Relaxed structures from a DFT study of interstitial Si in AlAs (F-43m)

They can include metastable forms and reference structures, such as a clean host or a free molecule. Learned potentials proposed many of the starting structures, and made any amorphous part.

A periodic cell (Al27As27Si, charge +2), relaxed in r2SCAN:
55
Lattice="-8.5181 0 8.5181 0 8.5181 8.5181 -8.5181 8.5181 0" pbc="T T T"
Al -5.754 2.922 2.914
Al -8.453 5.627 2.879
Al -11.352 8.526 2.944
As -4.229 4.277 4.25
As -7.089 7.139 4.241
As -9.913 9.97 4.261
Al -8.421 2.92 5.581
Al -5.732 5.617 5.605
Al -2.837 2.84 5.676
Al -11.34 5.695 5.679
Al -14.173 8.533 5.678
Al -8.52 8.524 5.676
As -7.084 4.272 7.106
As -9.929 7.113 7.086
As -4.268 7.074 7.067
As -12.76 9.946 7.088
As -7.104 9.97 7.068
As -9.91 12.775 7.065
Al -11.35 2.943 8.504
Al -14.173 5.697 8.509
Al -8.521 5.697 8.498
Al -16.908 8.528 8.498
Al -11.345 8.525 8.503
Al -5.788 8.525 8.508
Si -2.842 8.562 8.498
Al -14.171 11.356 8.495
Al -8.52 11.358 8.51
Al -11.348 14.081 8.503
As -9.913 4.282 9.935
As -12.765 7.114 9.919
As -7.11 7.092 9.943
As -9.93 9.946 9.918
As -15.592 9.973 9.935
As -12.784 12.773 9.943
As -7.095 12.794 9.903
As -9.914 15.601 9.936
As -4.29 9.963 9.967
Al -8.502 2.86 11.348
Al -11.354 5.697 11.326
Al -14.175 8.526 11.325
Al -8.522 8.534 11.332
Al -11.339 11.354 11.33
Al -5.675 5.686 11.351
As -9.915 7.094 12.743
As -12.784 9.968 12.746
As -7.088 9.927 12.764
As -15.608 12.793 12.763
As -9.949 12.793 12.755
As -12.783 15.609 12.784
Al -11.345 8.529 14.069
Al -8.503 5.689 14.174
Al -14.195 11.376 14.175
As -9.885 9.967 15.568
As -12.784 12.801 15.585
As -15.586 15.611 15.584

A periodic cell (Al27As27Si), relaxed in r2SCAN:
55
Lattice="-8.5181 0 8.5181 0 8.5181 8.5181 -8.5181 8.5181 0" pbc="T T T"
Si -7.22 7.399 0.811
Al -5.683 2.93 2.811
Al -0.042 2.81 2.853
As -4.228 4.318 4.235
As -7.126 7.128 4.202
As -9.999 9.95 4.268
Al -5.711 5.71 5.616
Al -8.518 8.533 5.636
Al -5.577 0.098 5.677
Al -2.812 2.926 5.692
As -7.101 4.273 7.044
As -9.903 7.091 7.039
As -4.314 7.135 7.043
As -7.114 9.971 7.048
As -12.696 9.992 7.122
As -9.929 12.876 7.133
Al -13.931 5.628 8.446
Al -5.709 2.836 8.459
Al -8.502 5.684 8.484
Al -2.99 5.673 8.498
Al -11.226 8.541 8.485
Al -5.71 8.553 8.484
Al -8.488 11.408 8.488
Al -0.558 8.608 8.703
As -9.892 4.229 9.897
As -12.525 7.061 9.888
As -7.104 7.121 9.912
As -15.687 9.969 9.86
As -9.875 9.992 9.927
As -4.314 10.007 9.901
As -12.859 12.743 9.924
As -7.067 12.867 9.855
As -10.355 15.61 10.091
Al -14.193 8.379 11.158
Al -8.562 14.314 11.227
Al -5.72 5.681 11.34
Al -11.371 11.358 11.318
Al -11.216 5.663 11.368
Al -8.475 8.56 11.355
Al -3.063 8.592 11.455
As -12.837 9.886 12.627
As -9.92 12.802 12.686
As -9.869 7.134 12.8
As -7.051 9.991 12.769
As -15.639 12.763 12.761
As -12.861 15.597 12.817
Al -11.425 8.517 14.1
Al -14.182 11.315 14.11
Al -8.518 11.39 14.138
Al -11.329 14.188 14.137
Al -16.981 14.229 14.228
As -10.006 9.961 15.498
As -12.688 12.68 15.509
As -15.32 15.547 15.503
Al -11.338 11.344 17.009

A periodic cell (Al64As64Si), relaxed in r2SCAN:
129
Lattice="-11.3574 0 11.3574 0 11.3574 11.3574 -11.3574 11.3574 0" pbc="T T T"
Al -0.039 0.024 0.018
Al -2.844 0.012 2.846
Al -5.683 8.508 2.835
Al -11.356 14.197 2.846
Al -11.395 8.521 2.882
Al -8.529 11.373 2.871
As -4.265 4.253 4.238
As -7.094 7.081 4.244
As -9.939 9.937 4.274
As -12.77 12.775 4.268
Al -14.062 8.562 5.642
Al -2.845 2.842 5.661
Al -5.677 5.664 5.667
Al -0.031 5.668 5.666
Al -8.495 8.51 5.664
Al -2.855 8.501 5.667
Al -17.013 11.356 5.667
Al -11.331 11.373 5.692
As -7.088 4.231 7.084
As -9.893 7.071 7.073
As -4.267 7.085 7.095
As -12.714 9.945 7.133
As -7.088 9.933 7.095
As -15.615 12.778 7.085
As -9.918 12.79 7.113
As -12.793 15.605 7.099
Al -11.307 2.78 8.527
Al -13.972 5.572 8.501
Al -8.491 5.653 8.512
Al -2.854 5.665 8.518
Al -11.262 8.498 8.514
Al -5.675 8.51 8.517
Al -0.04 8.516 8.529
Al -14.188 11.365 8.483
Al -8.494 11.361 8.522
Al -2.849 11.354 8.518
Al -17.038 14.18 8.52
Al -11.388 14.167 8.522
Al -8.638 17.011 8.534
Si -15.764 7.497 9.191
As -9.884 4.211 9.933
As -12.583 7.029 9.934
As -7.084 7.081 9.936
As -9.893 9.938 9.948
As -4.26 9.932 9.94
As -15.638 9.997 9.911
As -12.79 12.747 9.943
As -18.462 12.755 9.935
As -7.082 12.785 9.939
As -15.622 15.596 9.941
As -12.801 18.443 9.947
As -9.996 15.57 9.959
Al -14.215 8.378 11.209
Al -17.029 5.773 11.255
Al -14.208 2.854 11.354
Al -11.245 5.626 11.391
Al -8.491 8.499 11.366
Al -17.101 11.33 11.385
Al -11.361 11.318 11.356
Al -5.672 11.356 11.359
Al -19.849 14.174 11.378
Al -14.217 14.16 11.359
Al -8.514 14.192 11.362
Al -17.03 17.022 11.366
Al -11.4 17.013 11.374
Al -14.204 19.874 11.37
Al -8.74 19.918 11.507
As -12.817 9.861 12.69
As -7.071 15.642 12.722
As -12.763 4.258 12.77
As -15.628 7.101 12.766
As -9.888 7.086 12.813
As -18.508 9.922 12.807
As -7.075 9.924 12.786
As -15.636 12.736 12.773
As -21.297 12.777 12.788
As -9.933 12.751 12.762
As -4.259 12.784 12.775
As -18.438 15.606 12.796
As -12.803 15.577 12.787
As -15.613 18.443 12.789
As -12.793 21.3 12.793
As -10.044 18.417 12.868
Al -14.188 11.296 14.147
Al -14.208 5.673 14.174
Al -11.384 8.502 14.155
Al -8.517 11.336 14.188
Al -17.025 14.175 14.208
Al -11.353 14.161 14.185
Al -5.697 14.206 14.17
Al -19.84 17.025 14.235
Al -14.2 17.015 14.208
Al -8.505 17.011 14.176
Al -17.019 19.865 14.215
As -12.793 7.09 15.596
As -15.623 9.929 15.604
As -9.966 9.917 15.58
As -12.786 12.73 15.577
As -18.459 12.79 15.642
As -7.089 12.759 15.597
As -21.291 15.616 15.631
As -15.615 15.595 15.632
As -9.914 15.58 15.588
As -12.758 18.42 15.617
As -15.59 21.283 15.634
As -18.424 18.451 15.659
Al -8.576 8.488 17.007
Al -11.374 11.326 17.017
Al -17.03 11.352 17.033
Al -14.175 14.155 17.016
Al -8.508 14.168 17.021
Al -11.313 17.001 17.019
Al -19.859 14.227 17.067
Al -16.999 17.033 17.077
As -15.26 18.295 18.288
As -12.801 9.928 18.448
As -9.94 12.747 18.426
As -15.615 12.775 18.448
As -12.664 15.496 18.409
As -21.349 18.455 18.449
As -18.57 21.359 18.377
As -18.454 15.666 18.509
Al -8.572 11.372 19.883
Al -17.02 14.199 19.875
Al -17.676 20.046 20.144
As -12.796 12.786 21.295
As -15.589 15.637 21.251
As -21.359 21.323 21.304
As -18.847 18.422 21.506

A periodic cell (Al27As27Si, charge -2), relaxed in r2SCAN:
55
Lattice="-8.5181 0 8.5181 0 8.5181 8.5181 -8.5181 8.5181 0" pbc="T T T"
Al -2.887 5.668 2.858
Al -5.729 8.503 2.912
Al -8.574 11.348 2.893
As -4.311 4.245 4.274
As -7.158 7.077 4.291
As -9.993 9.908 4.309
Al -11.249 5.868 5.567
Al -5.757 0.076 5.713
Al -2.875 2.849 5.716
Al -5.747 5.646 5.71
Al -8.593 8.454 5.732
Al -2.898 8.486 5.741
Al -8.541 14.188 5.728
Al -5.713 11.367 5.832
As -7.184 4.248 7.149
As -7.185 9.815 7.107
As -4.316 7.035 7.151
As -10.003 7.134 7.195
As -12.833 9.978 7.154
As -9.957 12.766 7.153
Si -5.108 12.356 7.944
Al -8.492 11.326 8.546
Al -2.993 11.366 8.536
Al -5.753 2.852 8.595
Al -8.607 5.65 8.581
Al -14.258 5.923 8.572
Al -5.738 8.472 8.575
Al -0.072 8.503 8.571
Al -11.387 8.595 8.595
Al -11.393 14.169 8.588
As -7.096 12.778 9.936
As -10.022 4.214 9.971
As -7.164 7.062 10.003
As -12.787 7.187 10.017
As -4.268 9.813 10.017
As -15.677 9.917 9.998
As -9.973 9.99 10.017
As -12.828 12.769 10.027
As -9.969 15.592 9.999
Al -5.704 11.323 11.328
Al -8.475 14.165 11.32
Al -8.571 8.515 11.408
Al -14.261 14.171 11.449
Al -11.414 16.971 11.428
Al -11.423 11.36 11.514
As -9.86 12.818 12.701
As -9.988 7.08 12.825
As -12.88 9.875 12.848
As -7.174 9.985 12.807
As -12.877 15.656 12.845
As -15.658 12.735 12.858
Al -8.663 11.356 14.257
As -11.89 12.309 14.717
As -15.704 15.707 15.628
As -9.998 9.874 15.718

A periodic cell (Al64As64Si, charge -2), relaxed in r2SCAN:
129
Lattice="-11.3574 0 11.3574 0 11.3574 11.3574 -11.3574 11.3574 0" pbc="T T T"
Al -8.504 5.679 2.828
Al -11.346 8.533 2.829
Al -5.666 8.477 2.843
As -4.255 4.241 4.248
As -7.1 7.067 4.248
As -9.919 9.922 4.263
As -12.768 12.764 4.251
Al -11.351 5.693 5.673
Al -5.678 5.657 5.676
Al -8.545 8.435 5.685
Al -14.184 8.542 5.668
Al -2.841 8.507 5.683
Al -11.326 11.358 5.675
Al -14.186 14.187 5.669
Al -5.659 11.358 5.781
As -7.106 4.237 7.095
As -9.958 7.063 7.112
As -4.255 7.059 7.095
As -7.139 9.816 7.062
As -12.76 9.95 7.097
As -15.614 12.777 7.097
As -9.903 12.769 7.102
As -12.765 15.598 7.096
Si -5.036 12.383 7.879
Al -14.188 5.736 8.517
Al -8.525 5.651 8.53
Al -17.041 8.547 8.526
Al -11.338 8.525 8.524
Al -5.68 8.481 8.521
Al -8.435 11.344 8.493
Al -14.188 11.361 8.521
Al -2.939 11.36 8.497
Al -17.042 14.186 8.526
Al -11.327 14.189 8.517
Al -14.192 17.015 8.52
Al -11.357 19.836 8.507
As -9.954 4.233 9.938
As -12.76 7.123 9.95
As -7.106 7.066 9.947
As -9.911 9.947 9.924
As -18.462 12.766 9.945
As -12.763 12.777 9.937
As -15.611 15.593 9.948
As -9.923 15.627 9.934
As -12.765 18.425 9.94
As -4.219 9.815 9.977
As -15.61 9.954 9.951
As -7.143 12.806 9.984
Al -5.65 11.343 11.274
Al -11.345 17.036 11.345
Al -17.028 5.722 11.374
Al -11.354 5.672 11.359
Al -19.877 8.546 11.362
Al -14.18 8.533 11.376
Al -8.513 8.51 11.354
Al -11.351 11.339 11.354
Al -17.032 11.364 11.386
Al -19.885 14.185 11.369
Al -14.182 14.184 11.376
Al -8.525 14.191 11.368
Al -17.046 17.007 11.367
Al -14.201 19.793 11.385
As -7.082 9.946 12.75
As -9.894 12.756 12.735
As -4.261 12.769 12.742
As -12.778 4.244 12.766
As -15.599 7.102 12.78
As -9.938 7.098 12.779
As -18.447 9.934 12.797
As -12.786 9.958 12.803
As -21.298 12.752 12.781
As -15.6 12.773 12.807
As -18.455 15.59 12.796
As -12.763 15.635 12.766
As -7.091 15.627 12.763
As -15.629 18.42 12.798
As -9.929 18.462 12.769
As -12.779 21.28 12.759
Al -11.241 14.227 14.083
Al -14.185 5.668 14.193
Al -11.358 8.52 14.2
Al -5.682 8.525 14.178
Al -8.511 11.339 14.191
Al -19.847 11.366 14.227
Al -2.834 11.358 14.167
Al -22.707 14.192 14.189
Al -17.02 14.18 14.232
Al -5.674 14.188 14.168
Al -19.876 17.029 14.196
Al -14.189 17.051 14.192
Al -14.202 11.374 14.291
As -12.601 12.837 15.444
As -12.774 7.087 15.614
As -15.66 9.881 15.618
As -9.959 9.958 15.626
As -7.095 12.778 15.604
As -21.285 15.602 15.618
As -9.923 15.636 15.603
As -15.632 15.688 15.594
As -18.466 18.481 15.601
As -12.767 18.474 15.608
As -15.614 21.308 15.601
As -18.42 12.767 15.657
Al -13.971 14.404 16.811
Al -8.533 8.533 17.021
Al -11.444 11.372 17.043
Al -5.679 11.361 17.029
Al -19.842 14.193 17.048
Al -8.534 14.185 17.023
Al -22.71 17.026 17.026
Al -17.034 17.094 17.031
As -14.699 12.36 17.538
As -9.962 12.773 18.441
As -18.494 15.718 18.431
As -21.296 18.459 18.44
As -12.773 9.88 18.5
As -12.752 15.686 18.471
As -15.613 18.503 18.454
As -18.466 21.31 18.451
Al -8.542 11.363 19.873
Al -11.388 14.18 19.86
Al -19.892 17.08 19.87
Al -17.14 14.416 19.974
As -12.815 12.768 21.259
As -15.592 15.716 21.329
As -18.459 18.484 21.3
As -21.311 21.292 21.289
Al -11.385 11.366 22.687
Al -14.208 14.193 22.68

A periodic cell (Al64As64Si, charge -2), relaxed in r2SCAN:
129
Lattice="-11.3574 0 11.3574 0 11.3574 11.3574 -11.3574 11.3574 0" pbc="T T T"
Al -5.648 2.843 2.833
Al -5.66 8.46 2.837
Al -14.157 11.338 2.825
Al -8.582 11.249 2.879
As -4.217 4.277 4.226
As -12.712 12.783 4.195
As -7.092 7.079 4.255
As -9.933 9.805 4.344
Al -5.64 5.705 5.631
Al -11.344 11.336 5.643
Al -14.102 14.195 5.585
Al -8.495 2.831 5.709
Al -8.513 8.445 5.722
Al -17.046 11.354 5.703
As -7.062 4.327 7.038
As -15.478 12.776 6.961
As -9.955 7.073 7.115
As -4.232 7.119 7.075
As -7.093 9.934 7.085
As -12.789 9.952 7.095
As -9.934 12.779 7.067
As -12.742 15.635 7.056
Al -5.403 2.997 8.244
Al -14.205 5.695 8.52
Al -8.497 5.71 8.492
Al -2.786 5.706 8.482
Al -11.367 8.531 8.501
Al -5.657 8.535 8.5
Al -17.047 8.574 8.536
Al -14.227 11.35 8.534
Al -8.512 11.365 8.494
Al -11.351 14.199 8.489
Al -11.344 19.828 8.508
Al -11.337 2.837 8.552
Al -19.897 11.501 8.78
As -18.088 12.965 9.559
As -9.938 4.355 9.895
As -12.796 7.14 9.931
As -7.081 7.127 9.922
As -4.242 9.934 9.936
As -9.938 9.957 9.92
As -12.78 12.789 9.919
As -7.091 12.777 9.93
As -9.936 15.61 9.928
As -15.555 15.685 9.9
As -12.766 18.441 9.93
As -15.719 10.039 9.995
Al -8.129 3.133 10.963
Al -11.345 5.743 11.345
Al -5.648 5.712 11.337
Al -14.246 8.582 11.316
Al -8.502 8.551 11.341
Al -11.363 11.373 11.346
Al -14.23 14.186 11.334
Al -14.155 2.837 11.352
Al -5.653 11.366 11.352
Al -17.34 11.515 11.4
Al -8.511 14.198 11.351
Al -11.367 17.012 11.361
Al -14.232 19.806 11.355
Al -8.531 19.833 11.375
Al -11.38 22.617 11.43
As -20.074 12.379 11.595
As -12.772 4.325 12.743
As -15.594 7.102 12.749
As -9.932 7.159 12.771
As -18.452 9.829 12.834
As -12.796 9.967 12.762
As -7.079 9.957 12.776
As -15.676 12.785 12.75
As -9.936 12.785 12.775
As -4.227 12.78 12.773
As -12.798 15.589 12.772
As -7.088 15.611 12.776
As -18.411 15.711 12.771
As -15.628 18.435 12.794
As -9.954 18.413 12.793
As -12.852 21.17 12.772
Si -21.736 12.424 13.236
Al -11.332 2.969 14.178
Al -14.177 5.716 14.166
Al -8.501 5.743 14.181
Al -11.356 8.573 14.194
Al -14.236 11.381 14.177
Al -8.505 11.373 14.201
Al -17.071 14.194 14.175
Al -11.368 14.189 14.206
Al -14.211 17.006 14.209
Al -8.521 17.013 14.206
Al -11.375 19.836 14.217
Al -17.017 19.89 14.205
As -12.76 7.131 15.602
As -15.625 9.937 15.603
As -9.923 9.968 15.633
As -18.482 12.753 15.579
As -12.79 12.773 15.626
As -7.08 12.79 15.618
As -15.646 15.604 15.626
As -9.934 15.589 15.635
As -21.255 15.686 15.613
As -12.796 18.416 15.637
As -18.447 18.497 15.632
As -15.609 21.31 15.626
Al -11.321 5.718 17.019
Al -14.178 8.553 17.023
Al -17.048 11.369 17.011
Al -19.868 14.193 16.997
Al -14.209 14.198 17.048
Al -17.037 17.052 17.045
Al -14.2 19.87 17.041
Al -11.34 11.38 17.072
Al -11.369 17.005 17.051
Al -19.835 19.935 17.079
As -18.456 15.609 18.444
As -21.264 18.464 18.438
As -12.758 9.938 18.469
As -15.616 12.76 18.461
As -9.912 12.786 18.509
As -12.787 15.604 18.485
As -15.634 18.482 18.474
As -18.503 21.387 18.545
Al -14.165 11.369 19.894
Al -17.027 14.201 19.868
Al -19.864 17.036 19.87
As -12.733 12.754 21.326
As -15.603 15.609 21.297
As -18.449 18.449 21.289
As -21.334 21.206 21.296
Al -17.029 17.036 22.705

A periodic cell (Al27As27Si, charge -2), relaxed in r2SCAN:
55
Lattice="-8.5181 0 8.5181 0 8.5181 8.5181 -8.5181 8.5181 0" pbc="T T T"
Al -2.547 0.147 2.554
Al -2.817 5.623 2.816
Al -5.661 8.449 2.801
Al -8.479 11.261 2.803
As -4.247 4.224 4.249
As -7.1 7.058 4.234
As -9.885 9.936 4.244
Al -5.245 0.279 5.252
Al -5.668 5.657 5.671
Al -8.558 8.434 5.669
Al -2.807 8.453 5.659
Al -5.697 11.207 5.694
Al -11.348 11.312 5.673
Al -8.528 14.021 5.663
As -7.098 4.268 7.104
As -10.01 7.043 7.088
As -4.236 7.062 7.103
As -7.126 9.816 7.126
As -12.747 9.988 7.122
As -9.983 12.678 7.11
Al -8.426 0.052 8.424
Al -8.528 5.68 8.537
Al -11.372 8.488 8.505
Al -8.533 11.281 8.535
Al -2.794 11.256 8.486
Al -14.135 11.43 8.547
Al -5.651 14.021 8.505
Al -5.67 8.438 8.561
Al -11.353 14.147 8.554
As -9.783 15.609 9.785
As -9.916 4.185 9.919
As -12.782 7.012 9.892
As -15.547 9.914 9.886
As -4.243 9.935 9.892
As -7.08 7.044 10.019
As -9.968 9.902 9.974
As -7.1 12.679 9.972
As -12.831 12.869 10.061
Al -5.672 11.317 11.349
Al -8.546 14.141 11.348
Al -8.499 8.491 11.379
Al -11.364 11.383 11.369
Al -14.26 14.368 11.791
As -12.345 15.784 12.365
As -9.898 7.015 12.781
As -12.759 9.858 12.754
As -7.115 9.99 12.755
As -15.641 12.582 12.768
As -10.048 12.866 12.832
Al -8.54 11.429 14.141
Al -11.774 14.36 14.27
Si -14.251 15.154 14.263
As -9.886 9.913 15.547
As -12.753 12.564 15.636
As -15.932 15.224 15.927

A periodic cell (Al27As27Si, charge -1, atomic moments summing to 0.4 μB), relaxed in r2SCAN:
55
Lattice="-8.5181 0 8.5181 0 8.5181 8.5181 -8.5181 8.5181 0" pbc="T T T"
Al -2.454 2.622 0.22
Si -0.539 1.544 1.765
Al -5.62 2.823 2.837
Al -11.111 8.604 2.76
Al -0.237 3.228 3.295
As -7.173 7.169 4.209
As -4.295 4.312 4.284
As -10.075 10.044 4.507
Al -5.748 5.744 5.642
Al -11.321 5.644 5.701
Al -8.528 8.587 5.707
Al -2.962 2.903 5.815
As -7.161 4.31 7.058
As -9.924 7.129 7.103
As -4.256 7.095 7.066
As -12.829 9.936 7.141
As -7.036 9.953 7.11
As -9.902 12.779 7.085
Al -5.713 2.902 8.432
Al -8.502 5.751 8.546
Al -11.356 8.532 8.523
Al -5.612 8.535 8.53
Al -8.481 11.361 8.514
Al -11.362 14.142 8.472
As -15.41 9.651 9.508
As -9.909 15.515 9.836
As -12.784 7.114 9.929
As -7.032 7.122 9.942
As -9.91 9.941 9.929
As -12.794 12.761 9.898
As -7.037 12.759 9.931
As -9.944 4.479 10.023
As -4.199 9.92 9.966
Al -14.231 8.517 11.296
Al -8.483 8.52 11.349
Al -11.359 11.349 11.326
Al -8.507 14.167 11.304
Al -11.409 5.767 11.388
Al -14.093 14.251 11.356
As -12.792 9.917 12.726
As -9.925 12.765 12.737
As -12.616 15.655 12.735
As -9.888 7.087 12.769
As -7.04 9.921 12.761
As -15.411 12.808 12.837
Al -11.356 8.486 14.122
Al -8.497 11.328 14.132
Al -16.985 14.128 14.135
Al -14.12 16.988 14.153
Al -14.048 11.354 14.281
As -9.866 9.838 15.473
As -15.487 15.443 15.492
As -12.533 12.647 15.741
Al -16.982 16.812 16.795
Al -14.072 14.101 17.004

A periodic cell (Al27As27Si, charge +1, atomic moments summing to 0.3 μB), relaxed in r2SCAN:
55
Lattice="-8.5181 0 8.5181 0 8.5181 8.5181 -8.5181 8.5181 0" pbc="T T T"
Al -2.824 2.819 0.009
Al -5.762 5.764 0.076
Al -8.4 5.759 2.723
Al -5.742 8.453 2.739
Al -5.648 2.827 2.822
As -4.24 4.254 4.231
As -9.93 9.941 4.226
As -7.073 7.106 4.256
Al -8.457 2.821 5.647
Al -8.521 8.528 5.648
Al -5.76 11.375 5.64
Al -2.825 2.835 5.651
Al -5.654 5.658 5.651
Al -2.814 8.431 5.666
As -7.09 4.266 7.069
As -9.934 7.101 7.059
As -4.255 7.076 7.087
As -12.768 9.937 7.062
As -7.1 9.928 7.083
As -9.923 12.773 7.069
Al -5.669 2.834 8.471
Al -8.513 5.681 8.479
Al -11.346 8.528 8.473
Al -5.668 8.507 8.494
Al -8.514 11.356 8.488
Al -11.337 14.181 8.487
As -9.925 4.266 9.9
As -12.743 7.11 9.919
As -7.096 7.097 9.897
As -9.917 9.928 9.903
As -4.251 9.923 9.912
As -15.617 9.952 9.891
As -12.789 12.79 9.892
As -7.075 12.755 9.919
As -9.931 15.617 9.899
Al -8.522 2.833 11.319
Al -11.343 5.662 11.333
Al -5.678 5.68 11.318
Al -8.501 8.506 11.328
Al -2.819 8.518 11.325
Al -11.358 11.378 11.25
As -9.914 7.079 12.739
As -12.795 9.834 12.723
As -7.076 9.923 12.738
As -15.627 12.791 12.724
As -9.808 12.819 12.678
As -12.787 15.633 12.719
Si -11.591 11.634 13.94
Al -11.376 14.257 14.131
Al -8.51 5.669 14.174
Al -5.664 8.516 14.168
As -9.916 9.909 15.588
As -15.612 15.622 15.577
As -12.84 12.819 15.707
Al -17.018 17.008 17.01

A periodic cell (Al27As27Si, charge +2), relaxed in r2SCAN:
55
Lattice="-8.5181 0 8.5181 0 8.5181 8.5181 -8.5181 8.5181 0" pbc="T T T"
As -4.257 4.265 4.21
As -7.091 7.093 4.213
As -9.948 9.95 4.207
Al -2.849 2.847 5.621
Al -5.669 5.672 5.623
Al -8.518 8.525 5.588
Al -11.277 5.756 5.727
Al -5.759 11.275 5.721
As -7.097 4.266 7.045
As -4.259 7.097 7.043
As -12.78 9.947 7.041
As -9.948 12.781 7.038
As -9.888 7.157 7.084
As -7.153 9.89 7.095
Al -5.707 2.811 8.46
Al -8.525 5.649 8.461
Al -2.806 5.708 8.456
Al -11.395 8.512 8.455
Al -5.642 8.529 8.463
Al -8.509 11.397 8.458
As -7.153 7.163 9.824
As -9.865 9.87 9.806
As -9.939 4.267 9.89
As -12.774 7.098 9.894
As -15.624 9.934 9.885
As -4.259 9.946 9.895
As -12.758 12.767 9.893
As -7.088 12.778 9.9
As -9.929 15.624 9.888
Al -5.787 5.78 11.213
Al -11.237 11.231 11.203
Al -8.529 2.817 11.285
Al -11.364 5.672 11.312
Al -14.224 8.502 11.281
Al -8.514 8.519 11.342
Al -2.816 8.528 11.285
Al -5.667 11.366 11.317
Al -8.5 14.219 11.282
As -9.942 7.096 12.722
As -12.774 9.934 12.722
As -7.09 9.946 12.726
As -15.618 12.774 12.735
Si -12.758 12.754 12.671
As -9.938 12.773 12.713
As -12.776 15.616 12.726
Al -8.532 5.704 14.173
Al -11.325 8.506 14.174
Al -5.705 8.524 14.171
Al -8.509 11.329 14.17
As -9.931 9.938 15.577
As -12.787 12.776 15.578
As -15.62 15.619 15.575
Al -8.516 8.513 16.986
Al -11.337 11.337 16.999
Al -14.221 14.217 17.006

A periodic cell (Al27As27Si, charge +4), relaxed in HSE06:
55
Lattice="-8.5181 0 8.5181 0 8.5181 8.5181 -8.5181 8.5181 0" pbc="T T T"
Al -5.727 2.916 2.936
Al -8.376 5.567 2.946
Al -11.287 8.571 2.986
As -4.169 4.247 4.261
As -7.054 7.139 4.263
As -9.836 9.976 4.289
Al -8.395 2.923 5.589
Al -5.732 5.566 5.585
Al -11.306 5.714 5.704
Al -8.487 8.507 5.711
Al -14.115 8.551 5.695
Al -11.306 11.332 5.7
As -7.064 4.247 7.142
As -9.89 7.105 7.108
As -4.236 7.08 7.077
As -12.701 9.926 7.11
As -7.07 9.976 7.059
As -9.85 12.75 7.066
Al -8.484 5.705 8.515
Si -16.856 8.524 8.524
Al -11.296 8.507 8.521
Al -5.803 8.524 8.503
Al -2.875 8.509 8.526
Al -14.108 11.341 8.485
Al -8.491 11.324 8.523
Al -11.295 14.05 8.469
Al -11.309 2.993 8.561
Al -14.116 5.688 8.559
As -12.703 7.099 9.937
As -15.559 9.923 9.931
As -9.893 9.924 9.928
As -4.233 9.951 9.945
As -7.056 12.768 9.898
As -9.809 15.656 9.892
As -9.849 4.288 9.969
As -7.062 7.08 9.956
As -12.732 12.778 9.951
Al -11.31 5.684 11.346
Al -14.108 8.474 11.348
Al -8.488 8.515 11.329
Al -11.3 11.329 11.32
Al -16.979 11.377 11.37
Al -14.137 14.209 11.354
As -9.861 7.071 12.748
As -7.066 9.894 12.783
As -12.746 9.97 12.76
As -15.547 12.803 12.774
As -9.956 12.775 12.78
As -12.732 15.615 12.782
Al -11.316 8.475 14.042
Al -14.153 11.373 14.186
Al -16.992 14.197 14.189
As -12.747 12.798 15.592
As -15.566 15.636 15.643
As -9.844 9.881 15.666

A periodic cell (Al27As27Si, charge +3, net moment 1 μB), relaxed in HSE06:
55
Lattice="-8.5181 0 8.5181 0 8.5181 8.5181 -8.5181 8.5181 0" pbc="T T T"
Al -5.717 2.905 2.934
Al -8.383 5.59 2.916
Al -11.307 8.545 2.972
As -4.174 4.255 4.26
As -7.05 7.136 4.262
As -9.857 9.967 4.282
Al -8.365 2.899 5.602
Al -5.71 5.58 5.599
Al -11.297 5.694 5.697
Al -8.485 8.511 5.7
Al -14.116 8.552 5.687
Al -11.31 11.342 5.694
As -7.05 4.263 7.132
As -9.888 7.103 7.104
As -4.245 7.069 7.076
As -12.702 9.93 7.11
As -7.069 9.969 7.069
As -9.861 12.757 7.075
Al -11.308 2.946 8.545
Al -8.481 5.696 8.513
Si -16.882 8.524 8.506
Al -11.292 8.512 8.521
Al -5.78 8.524 8.517
Al -2.869 8.513 8.527
Al -8.484 11.335 8.525
Al -14.114 11.351 8.481
Al -11.308 14.061 8.491
Al -14.123 5.688 8.552
As -12.706 7.104 9.934
As -15.566 9.927 9.907
As -9.888 9.931 9.933
As -7.048 12.77 9.907
As -9.825 15.639 9.919
As -9.863 4.279 9.955
As -7.066 7.077 9.958
As -4.242 9.957 9.963
As -12.738 12.766 9.96
Al -11.309 5.683 11.345
Al -14.121 8.484 11.343
Al -8.479 8.52 11.337
Al -11.291 11.339 11.337
Al -16.99 11.367 11.361
Al -14.144 14.202 11.362
As -9.867 7.081 12.752
As -7.05 9.904 12.774
As -12.744 9.965 12.76
As -15.561 12.791 12.778
As -9.92 12.773 12.781
As -12.739 15.603 12.798
Al -11.313 8.488 14.072
Al -14.152 11.37 14.191
Al -16.995 14.203 14.194
As -9.836 9.916 15.632
As -12.743 12.795 15.599
As -15.558 15.649 15.631

A periodic cell (Al27As27Si, charge +2), relaxed in HSE06:
55
Lattice="-8.5181 0 8.5181 0 8.5181 8.5181 -8.5181 8.5181 0" pbc="T T T"
Si -1.308 1.396 1.404
Al -5.64 2.855 2.858
Al -8.445 5.669 2.863
Al -5.628 8.492 2.865
As -4.217 4.261 4.261
As -7.045 7.093 4.268
As -9.894 9.94 4.251
Al -8.445 2.858 5.665
Al -11.266 5.685 5.677
Al -5.626 5.674 5.679
Al -8.449 8.499 5.685
Al -14.138 8.564 5.668
Al -11.332 11.38 5.691
As -7.05 4.267 7.089
As -9.884 7.109 7.107
As -4.219 7.101 7.094
As -12.717 9.944 7.111
As -7.052 9.943 7.101
As -9.886 12.774 7.105
Al -5.622 2.867 8.487
Al -8.448 5.683 8.499
Al -11.3 8.524 8.527
Al -5.637 8.501 8.503
Al -8.473 11.351 8.525
Al -11.333 14.187 8.488
Al -14.135 5.673 8.56
As -9.881 4.242 9.941
As -12.72 7.109 9.943
As -7.06 7.11 9.934
As -15.587 9.933 9.921
As -9.89 9.944 9.935
As -4.202 9.933 9.948
As -12.72 12.772 9.934
As -7.055 12.776 9.938
As -9.884 15.626 9.932
Al -5.625 5.69 11.312
Al -8.479 8.527 11.346
Al -11.302 11.35 11.349
Al -11.329 5.678 11.38
Al -16.88 11.467 11.481
Al -11.404 16.943 11.451
As -9.891 7.107 12.766
As -12.725 9.942 12.773
As -7.061 9.942 12.764
As -9.891 12.774 12.769
As -15.492 12.855 12.839
As -12.786 15.561 12.835
Al -11.328 8.493 14.191
Al -14.142 11.322 14.201
Al -17.027 14.198 14.191
As -15.476 15.54 15.531
As -9.87 9.929 15.629
As -12.773 12.841 15.559
Al -11.412 11.444 16.945
Al -16.869 16.9 16.908
